Relaxed structures: Na3AsSe4

Films of Na3AsSe4 with (100) faces were cut to different thicknesses. Each has the bulk's composition, and bare surfaces. Indices refer to the conventional cell of the ordered crystal (P-421c). The in-plane lattice was held at the bulk's, and all atoms relaxed.

Na3AsSe4 (P-421c), relaxed in PBE (GPAW):
{"group": "P-42_1c", "cell": {"a": 7.427, "c": 7.475}, "sites": [["As", "2b", 0, 0, 0.5], ["Na", "2a", 0, 0, 0], ["Na", "4d", 0, 0.5, 0.455], ["Se", "8e", 0.1724, 0.195, 0.6818]]}

The (100) surface of Na3AsSe4 (P-421c), 7.4 Å film, relaxed in PBE (GPAW):
16
Lattice="7.4288 0 0 0 7.4718 0 0 0 19.6221" pbc="T T F"
Se 6.189 4.295 6.057
Se 1.728 1.682 6.438
Na 7.294 6.792 7.136
As 0.114 3.058 7.496
Na 3.873 3.353 7.694
Na 3.031 0.179 8.726
Se 6.213 1.57 8.825
Se 1.273 4.635 8.909
Se 4.988 6.572 10.713
Se 2.499 2.166 10.797
Na 6.746 3.557 10.896
Na 0.158 0.383 11.928
As 3.828 0.678 12.126
Na 3.58 4.416 12.486
Se 5.442 2.053 13.184
Se 2.475 6.912 13.565

The (100) surface of Na3AsSe4 (P-421c), 11.1 Å film, relaxed in PBE (GPAW):
24
Lattice="7.4288 0 0 0 7.4718 0 0 0 23.3342" pbc="T T F"
Se 6.239 5.13 6.458
Se 1.555 2.346 6.593
As 0.068 3.711 7.819
Na 3.793 4.088 7.837
Na 0.055 7.435 7.921
Na 3.689 0.613 8.17
Se 6.031 2.323 9.091
Se 1.351 5.039 9.323
Se 4.938 6.134 10.133
Se 2.188 1.36 10.492
Na 0 3.293 11.667
Na 3.714 3.752 11.667
Na 0 6.986 11.667
As 3.714 7.46 11.667
Se 5.241 1.36 12.842
Se 2.491 6.134 13.201
Se 6.077 5.039 14.011
Se 1.398 2.323 14.243
Na 3.74 0.613 15.164
Na 7.374 7.435 15.414
As 7.361 3.711 15.515
Na 3.636 4.088 15.497
Se 5.873 2.346 16.741
Se 1.19 5.13 16.876

The (100) surface of Na3AsSe4 (P-421c), 14.8 Å film, relaxed in PBE (GPAW):
32
Lattice="7.4288 0 0 0 7.4718 0 0 0 27.0462" pbc="T T F"
Se 6.206 5.101 6.44
Se 1.53 2.313 6.582
As 0.048 3.69 7.798
Na 3.774 4.042 7.821
Na 0.027 7.413 7.888
Na 3.668 0.546 8.18
Se 6.009 2.301 9.075
Se 1.337 5.033 9.285
Se 4.931 6.137 10.187
Se 2.186 1.343 10.486
Na 7.37 3.32 11.604
Na 3.646 3.739 11.652
Na 7.414 7.047 11.656
As 3.693 7.463 11.714
Se 5.158 1.36 12.952
Se 2.434 6.099 13.174
Se 6.149 5.109 13.872
Se 1.444 2.376 14.094
As 7.407 3.745 15.332
Na 3.656 0.415 15.442
Na 3.7 4.161 15.39
Na 7.36 7.468 15.394
Se 5.9 2.393 16.56
Se 1.217 5.071 16.859
Se 5.052 6.175 17.761
Se 2.295 1.435 17.971
Na 7.382 3.19 18.866
As 3.762 0.046 19.248
Na 3.741 3.795 19.159
Na 0.06 7.166 19.225
Se 5.244 1.423 20.465
Se 2.491 6.106 20.606

The (100) surface of Na3AsSe4 (P-421c), 18.6 Å film, relaxed in PBE (GPAW):
40
Lattice="7.4288 0 0 0 7.4718 0 0 0 30.7582" pbc="T T F"
Se 6.239 5.115 6.428
Se 1.561 2.326 6.574
As 0.079 3.705 7.79
Na 3.805 4.063 7.805
Na 0.054 7.427 7.881
Na 3.693 0.574 8.175
Se 6.04 2.318 9.069
Se 1.367 5.047 9.277
Se 4.962 6.157 10.174
Se 2.208 1.36 10.485
Na 7.397 3.35 11.609
Na 3.679 3.752 11.625
As 3.716 0.001 11.703
Na 0.005 7.062 11.654
Se 5.19 1.373 12.935
Se 2.459 6.095 13.15
Se 6.157 5.098 13.918
Se 1.446 2.394 14.09
Na 0 0.01 15.379
Na 3.714 0.388 15.379
As 0 3.743 15.379
Na 3.714 4.1 15.379
Se 5.983 2.394 16.669
Se 1.272 5.098 16.841
Se 4.97 6.095 17.609
Se 2.239 1.373 17.823
As 3.713 0.001 19.055
Na 0.032 3.35 19.149
Na 3.75 3.752 19.133
Na 7.424 7.062 19.105
Se 5.221 1.36 20.274
Se 2.467 6.157 20.584
Se 6.062 5.047 21.481
Se 1.389 2.318 21.689
Na 3.736 0.574 22.583
Na 7.375 7.427 22.878
As 7.35 3.705 22.968
Na 3.624 4.063 22.953
Se 5.868 2.326 24.185
Se 1.189 5.115 24.33
